Relaxed structures: CuAuSn

A uniaxial stress strained CuAuSn along [100]. Positive strain is tensile. The atoms and the rest of the lattice relaxed, so that the only stress is the imposed one.

CuAuSn (I4/mmm), +1.2% uniaxial strain along [100], relaxed in r2SCAN:
{"group": "Immm", "cell": {"a": 4.11, "b": 4.169, "c": 12.725}, "sites": [["Au", "4i", 0, 0, 0.1306], ["Cu", "2b", 0, 0.5, 0.5], ["Cu", "2d", 0, 0.5, 0], ["Sn", "4i", 0, 0, 0.3463]]}

CuAuSn (I4/mmm), +1.2% uniaxial strain along [100], relaxed in PBEsol:
{"group": "Immm", "cell": {"a": 4.067, "b": 4.13, "c": 12.722}, "sites": [["Au", "4i", 0, 0, 0.13], ["Cu", "2b", 0, 0.5, 0.5], ["Cu", "2d", 0, 0.5, 0], ["Sn", "4i", 0, 0, 0.3448]]}

CuAuSn (I4/mmm), +1.2% uniaxial strain along [100], relaxed in HSE06:
{"group": "Immm", "cell": {"a": 4.094, "b": 4.164, "c": 12.911}, "sites": [["Au", "4i", 0, 0, 0.1308], ["Cu", "2b", 0, 0.5, 0.5], ["Cu", "2d", 0, 0.5, 0], ["Sn", "4i", 0, 0, 0.3434]]}

CuAuSn (I4/mmm), +2.4% uniaxial strain along [100], relaxed in r2SCAN:
{"group": "Immm", "cell": {"a": 4.104, "b": 4.219, "c": 12.655}, "sites": [["Au", "4i", 0, 0, 0.1303], ["Cu", "2b", 0, 0.5, 0.5], ["Cu", "2d", 0, 0.5, 0], ["Sn", "4i", 0, 0, 0.3469]]}

CuAuSn (I4/mmm), +2.4% uniaxial strain along [100], relaxed in PBEsol:
{"group": "Immm", "cell": {"a": 4.057, "b": 4.179, "c": 12.66}, "sites": [["Au", "4i", 0, 0, 0.1298], ["Cu", "2b", 0, 0.5, 0.5], ["Cu", "2d", 0, 0.5, 0], ["Sn", "4i", 0, 0, 0.3455]]}

CuAuSn (I4/mmm), +2.4% uniaxial strain along [100], relaxed in HSE06:
{"group": "Immm", "cell": {"a": 4.072, "b": 4.214, "c": 12.893}, "sites": [["Au", "4i", 0, 0, 0.1306], ["Cu", "2b", 0, 0.5, 0.5], ["Cu", "2d", 0, 0.5, 0], ["Sn", "4i", 0, 0, 0.3436]]}

CuAuSn (I4/mmm), +3.6% uniaxial strain along [100], relaxed in r2SCAN:
{"group": "Immm", "cell": {"a": 4.094, "b": 4.268, "c": 12.603}, "sites": [["Au", "4i", 0, 0, 0.13], ["Cu", "2b", 0, 0.5, 0.5], ["Cu", "2d", 0, 0.5, 0], ["Sn", "4i", 0, 0, 0.3473]]}

CuAuSn (I4/mmm), +3.6% uniaxial strain along [100], relaxed in PBEsol:
{"group": "Immm", "cell": {"a": 4.046, "b": 4.228, "c": 12.606}, "sites": [["Au", "4i", 0, 0, 0.1296], ["Cu", "2b", 0, 0.5, 0.5], ["Cu", "2d", 0, 0.5, 0], ["Sn", "4i", 0, 0, 0.346]]}

CuAuSn (I4/mmm), +3.6% uniaxial strain along [100], relaxed in HSE06:
{"group": "Immm", "cell": {"a": 4.052, "b": 4.263, "c": 12.87}, "sites": [["Au", "4i", 0, 0, 0.1305], ["Cu", "2b", 0, 0.5, 0.5], ["Cu", "2d", 0, 0.5, 0], ["Sn", "4i", 0, 0, 0.3437]]}

CuAuSn (I4/mmm), +3.6% uniaxial strain along [100], other dimensions held, relaxed in r2SCAN:
{"group": "Immm", "cell": {"a": 4.12, "b": 4.268, "c": 12.792}, "sites": [["Au", "4i", 0, 0, 0.1296], ["Cu", "2b", 0, 0.5, 0.5], ["Cu", "2d", 0, 0.5, 0], ["Sn", "4i", 0, 0, 0.3465]]}

CuAuSn (I4/mmm), +3.6% uniaxial strain along [100], other dimensions held, relaxed in PBEsol:
{"group": "Immm", "cell": {"a": 4.081, "b": 4.228, "c": 12.78}, "sites": [["Au", "4i", 0, 0, 0.1288], ["Cu", "2b", 0, 0.5, 0.5], ["Cu", "2d", 0, 0.5, 0], ["Sn", "4i", 0, 0, 0.3451]]}

CuAuSn (I4/mmm), +3.6% uniaxial strain along [100], other dimensions held, relaxed in HSE06:
{"group": "Immm", "cell": {"a": 4.115, "b": 4.263, "c": 12.937}, "sites": [["Au", "4i", 0, 0, 0.1298], ["Cu", "2b", 0, 0.5, 0.5], ["Cu", "2d", 0, 0.5, 0], ["Sn", "4i", 0, 0, 0.3435]]}
